Relaxed structures: Ba2TiTaO6

A uniaxial stress strained Ba2TiTaO6 along [001]. Positive strain is tensile. The atoms and the rest of the lattice relaxed, so that the only stress is the imposed one.

Ba2TiTaO6 (P4/mmm), relaxed in revPBE (SIESTA):
{"group": "P4/mmm", "cell": {"a": 4.102, "c": 8.24}, "sites": [["Ba", "2h", 0.5, 0.5, 0.2367], ["O", "2e", 0, 0.5, 0.5], ["O", "2f", 0, 0.5, 0], ["O", "2g", 0, 0, 0.2546], ["Ta", "1b", 0, 0, 0.5], ["Ti", "1a", 0, 0, 0]]}

Ba2TiTaO6 (P4/mmm), +0.8% uniaxial strain along [001], relaxed in r2SCAN (VASP):
{"group": "P4/mmm", "cell": {"a": 4.045, "c": 8.187}, "sites": [["Ba", "2h", 0.5, 0.5, 0.2366], ["O", "2e", 0, 0.5, 0.5], ["O", "2f", 0, 0.5, 0], ["O", "2g", 0, 0, 0.254], ["Ta", "1b", 0, 0, 0.5], ["Ti", "1a", 0, 0, 0]]}

Ba2TiTaO6 (P4/mmm), +0.8% uniaxial strain along [001], relaxed in PBEsol (Quantum ESPRESSO):
{"group": "P4/mmm", "cell": {"a": 4.026, "c": 8.138}, "sites": [["Ba", "2h", 0.5, 0.5, 0.2366], ["O", "2e", 0, 0.5, 0.5], ["O", "2f", 0, 0.5, 0], ["O", "2g", 0, 0, 0.2527], ["Ta", "1b", 0, 0, 0.5], ["Ti", "1a", 0, 0, 0]]}

Ba2TiTaO6 (P4/mmm), +0.8% uniaxial strain along [001], relaxed in revPBE (SIESTA):
{"group": "P4/mmm", "cell": {"a": 4.095, "c": 8.307}, "sites": [["Ba", "2h", 0.5, 0.5, 0.2365], ["O", "2e", 0, 0.5, 0.5], ["O", "2f", 0, 0.5, 0], ["O", "2g", 0, 0, 0.2556], ["Ta", "1b", 0, 0, 0.5], ["Ti", "1a", 0, 0, 0]]}

Ba2TiTaO6 (P4/mmm), +1.6% uniaxial strain along [001], relaxed in r2SCAN (VASP):
{"group": "P4/mmm", "cell": {"a": 4.038, "c": 8.252}, "sites": [["Ba", "2h", 0.5, 0.5, 0.2364], ["O", "2e", 0, 0.5, 0.5], ["O", "2f", 0, 0.5, 0], ["O", "2g", 0, 0, 0.2549], ["Ta", "1b", 0, 0, 0.5], ["Ti", "1a", 0, 0, 0]]}

Ba2TiTaO6 (P4/mmm), +1.6% uniaxial strain along [001], relaxed in PBEsol (Quantum ESPRESSO):
{"group": "P4/mmm", "cell": {"a": 4.019, "c": 8.203}, "sites": [["Ba", "2h", 0.5, 0.5, 0.2363], ["O", "2e", 0, 0.5, 0.5], ["O", "2f", 0, 0.5, 0], ["O", "2g", 0, 0, 0.2535], ["Ta", "1b", 0, 0, 0.5], ["Ti", "1a", 0, 0, 0]]}

Ba2TiTaO6 (P4/mmm), +1.6% uniaxial strain along [001], relaxed in revPBE (SIESTA):
{"group": "P4/mmm", "cell": {"a": 4.088, "c": 8.373}, "sites": [["Ba", "2h", 0.5, 0.5, 0.2362], ["O", "2e", 0, 0.5, 0.5], ["O", "2f", 0, 0.5, 0], ["O", "2g", 0, 0, 0.2566], ["Ta", "1b", 0, 0, 0.5], ["Ti", "1a", 0, 0, 0]]}

Ba2TiTaO6 (P4/mmm), +2.4% uniaxial strain along [001], relaxed in r2SCAN (VASP):
{"group": "P4/mmm", "cell": {"a": 4.031, "c": 8.317}, "sites": [["Ba", "2h", 0.5, 0.5, 0.2362], ["O", "2e", 0, 0.5, 0.5], ["O", "2f", 0, 0.5, 0], ["O", "2g", 0, 0, 0.2558], ["Ta", "1b", 0, 0, 0.5], ["Ti", "1a", 0, 0, 0]]}

Ba2TiTaO6 (P4/mmm), +2.4% uniaxial strain along [001], relaxed in PBEsol (Quantum ESPRESSO):
{"group": "P4/mmm", "cell": {"a": 4.013, "c": 8.267}, "sites": [["Ba", "2h", 0.5, 0.5, 0.2361], ["O", "2e", 0, 0.5, 0.5], ["O", "2f", 0, 0.5, 0], ["O", "2g", 0, 0, 0.2544], ["Ta", "1b", 0, 0, 0.5], ["Ti", "1a", 0, 0, 0]]}

Ba2TiTaO6 (P4/mmm), +2.4% uniaxial strain along [001], relaxed in revPBE (SIESTA):
{"group": "P4/mmm", "cell": {"a": 4.081, "c": 8.439}, "sites": [["Ba", "2h", 0.5, 0.5, 0.236], ["O", "2e", 0, 0.5, 0.5], ["O", "2f", 0, 0.5, 0], ["O", "2g", 0, 0, 0.2577], ["Ta", "1b", 0, 0, 0.5], ["Ti", "1a", 0, 0, 0]]}

Ba2TiTaO6 (P4/mmm), +2.4% uniaxial strain along [001], other dimensions held, relaxed in r2SCAN (VASP):
{"group": "P4/mmm", "cell": {"a": 4.052, "c": 8.317}, "sites": [["Ba", "2h", 0.5, 0.5, 0.2362], ["O", "2e", 0, 0.5, 0.5], ["O", "2f", 0, 0.5, 0], ["O", "2g", 0, 0, 0.256], ["Ta", "1b", 0, 0, 0.5], ["Ti", "1a", 0, 0, 0]]}

Ba2TiTaO6 (P4/mmm), +2.4% uniaxial strain along [001], other dimensions held, relaxed in PBEsol (Quantum ESPRESSO):
{"group": "P4/mmm", "cell": {"a": 4.033, "c": 8.267}, "sites": [["Ba", "2h", 0.5, 0.5, 0.236], ["O", "2e", 0, 0.5, 0.5], ["O", "2f", 0, 0.5, 0], ["O", "2g", 0, 0, 0.2545], ["Ta", "1b", 0, 0, 0.5], ["Ti", "1a", 0, 0, 0]]}

Ba2TiTaO6 (P4/mmm), +2.4% uniaxial strain along [001], other dimensions held, relaxed in revPBE (SIESTA):
{"group": "P4/mmm", "cell": {"a": 4.102, "c": 8.439}, "sites": [["Ba", "2h", 0.5, 0.5, 0.2361], ["O", "2e", 0, 0.5, 0.5], ["O", "2f", 0, 0.5, 0], ["O", "2g", 0, 0, 0.2579], ["Ta", "1b", 0, 0, 0.5], ["Ti", "1a", 0, 0, 0]]}
